Relaxed structures: W2Al2BC

In W2Al2BC, every Al atom was replaced by Ga or In. Each began in the structure of W2Al2BC, and the atoms and the lattice relaxed within its symmetry.

W2In2BC (Amm2), held on the lattice of W2Al2BC, relaxed in PBEsol (VASP):
{"group": "Amm2", "cell": {"a": 2.954, "b": 3.343, "c": 13.793}, "sites": [["B", "2a", 0, 0, 0.4715], ["C", "2b", 0.5, 0, 0.5276], ["In", "2a", 0, 0, 0.3046], ["In", "2b", 0.5, 0, 0.6965], ["W", "2a", 0, 0, 0.0812], ["W", "2b", 0.5, 0, 0.9187]]}
